KNa3S4O10 (Pm)

This crystal was derived from K2S2O5 (P21/m) by replacing 75% of the K by Na in an ordered pattern.

The geometry is from PBEsol (our DFT code, 420 eV cutoff) under symmetry constraints. Single-point runs followed with the hybrid HSE06 (VASP). Values from the machine-learned potential MACE-MPA-0 follow a separate relaxation.

Computing times, on virtual CPUs of a shared AMD EPYC server
Method | k-points | One run
PBEsol (our DFT code) | 3×4×3 | 46 s on 1 CPU
HSE06 (VASP) | 2×2×2 | not given
MACE-MPA-0 | n/a | under 1 s on 1 CPU
One run is the wall time to compute the 18-atom cell from scratch, at fixed geometry with those k-points, plus any analysis of its bands, orbitals and charges, which differs between methods.

An atom moved by 1.0 Å as the cell relaxed, so its bonds may not be those that it was built with. The cell's proportions changed by 29% as it relaxed. A machine-learned potential finds that this structure, once disturbed, distorts and gains at least 20 meV per atom. Relaxed with PBEsol (Quantum ESPRESSO) in place of PBEsol (our DFT code), this cell has proportions that differ by 3%, so its geometry is uncertain. The formation energy's elemental references include the S8 molecule.

Monoclinic, Pm (No. 6), with a = 6.198 Å, b = 5.779 Å, c = 8.538 Å, β = 103.9°
O 1b (0.041, 1/2, 0.621), 1a (0.926, 0, 0.419), 2c (0.164, 0.290, 0.880), 2c (0.885, 0.213, 0.162), 2c (0.429, 0.214, 0.293), 2c (0.538, 0.287, 0.665)
S 1b (0.182, 1/2, 0.786), 1a (0.834, 0, 0.243), 1b (0.534, 1/2, 0.767), 1a (0.463, 0, 0.198)
Na 1b (0.154, 1/2, 0.145), 1b (0.683, 1/2, 0.447), 1a (0.313, 0, 0.518)
K 1a (0.839, 0, 0.854)

Band gap (eV): PBEsol gives 3.39, HSE06 gives 4.78
Formation energy (eV/atom): PBEsol gives −1.581, MACE-MPA-0 gives −1.654
Volume per atom (Å³): PBEsol gives 16.49, MACE-MPA-0 gives 16.66
Harmonic-mean electron mass (m_e): PBEsol gives 1.692

In PBEsol the gap is indirect; the valence edge is mainly O p and S p. r2SCAN in our DFT code has no result, as its relaxation didn't settle in 14 steps.

At 0 K, PBEsol finds it unstable, with imaginary vibration at the zone centre (down to 45i cm⁻¹).